Computed properties of RhAl3 (Pnma)

RhAl3 was derived from RhIn3 (P42/mnm) by relaxing it anew from a structure of space group Pnma, then replacing In by Al.

The geometry is from PBEsol (VASP, 450 eV cutoff) under symmetry constraints. Values from the machine-learned potential PET-OMat-S and optPBE-vdW (VASP) follow a separate relaxation.

Computing times, on virtual CPUs of a shared Intel Xeon server
Method | k-points | One run
PBEsol (VASP) | 5×4×6 | 3.6 min on 1 CPU
optPBE-vdW (VASP) | 5×4×6 | 1.9 min on 4 CPUs
PET-OMat-S | n/a | under 1 s on 1 CPU
One run is the wall time to compute the 16-atom cell from scratch, at fixed geometry with those k-points, plus any analysis of its bands, orbitals and charges, which differs between methods.

optPBE-vdW is a nonlocal van der Waals functional whose exchange was fitted to molecular dimers. The density of states is a broadened average over interpolated bands, and can be 20% or more from the value at the Fermi level itself.

Property | PBEsol | PET-OMat-S | optPBE-vdW
Formation energy (eV/atom) | −0.641 | −0.643 | −0.646
Volume per atom (Å³) | 15.60 | 16.02 | 16.12
Bulk modulus (GPa) | n/a | 124 | n/a
Density of states within 0.4 eV of E_F (states/eV per atom) | 0.29 | n/a | 0.32

It has no band gap in PBEsol, and the states at the Fermi level are mainly Rh d and Al p. r2SCAN in the program VASP has no result, as it relaxes the crystal to another structure.

At 0 K, PET-OMat-S finds no imaginary vibration in a supercell of 32 atoms.

data_RhAl3
_symmetry_space_group_name_H-M 'Pnma'
_symmetry_Int_Tables_number 62
_cell_length_a 7.009
_cell_length_b 7.61
_cell_length_c 4.68
_cell_angle_alpha 90
_cell_angle_beta 90
_cell_angle_gamma 90
loop_
_atom_site_label
_atom_site_fract_x
_atom_site_fract_y
_atom_site_fract_z
Rh1 0.1316 0.25 0.066
Al1 0.0145 0.75 0.4245
Al2 0.3308 0.063 0.3987